Relaxed structures: Mo6IrPt

Shear strain was applied to Mo6IrPt between [110] and [001]. The strain is the decrease of the right angle between them, in hundredths of a radian. Only the atoms relaxed in the strained cells.

Mo6IrPt (Pm-3), +1.12% shear strain between [110] and [001], relaxed in PBE (VASP):
{"group": "P-1", "cell": {"a": 5.001, "b": 5.001, "c": 5.001, "alpha": 89.55, "beta": 89.55, "gamma": 90.0}, "sites": [["Ir", "1a", 0, 0, 0], ["Mo", "2i", 0.0019, 0.4996, 0.2487], ["Mo", "2i", 0.2487, 0.0001, 0.4996], ["Mo", "2i", 0.5, 0.2487, 0.0019], ["Pt", "1h", 0.5, 0.5, 0.5]]}

Mo6IrPt (Pm-3), +2.25% shear strain between [110] and [001], relaxed in PBE (VASP):
{"group": "P-1", "cell": {"a": 5.001, "b": 5.001, "c": 5.002, "alpha": 89.09, "beta": 89.09, "gamma": 90.0}, "sites": [["Ir", "1a", 0, 0, 0], ["Mo", "2i", 0.0037, 0.4992, 0.2486], ["Mo", "2i", 0.2486, 0.0003, 0.4991], ["Mo", "2i", 0.5, 0.2486, 0.0038], ["Pt", "1h", 0.5, 0.5, 0.5]]}

Mo6IrPt (Pm-3), +3.38% shear strain between [110] and [001], relaxed in PBE (VASP):
{"group": "P-1", "cell": {"a": 5.002, "b": 5.002, "c": 5.002, "alpha": 88.63, "beta": 88.63, "gamma": 89.99}, "sites": [["Ir", "1a", 0, 0, 0], ["Mo", "2i", 0.0057, 0.499, 0.2484], ["Mo", "2i", 0.2485, 0.0006, 0.4989], ["Mo", "2i", 0.5, 0.2484, 0.0058], ["Pt", "1h", 0.5, 0.5, 0.5]]}
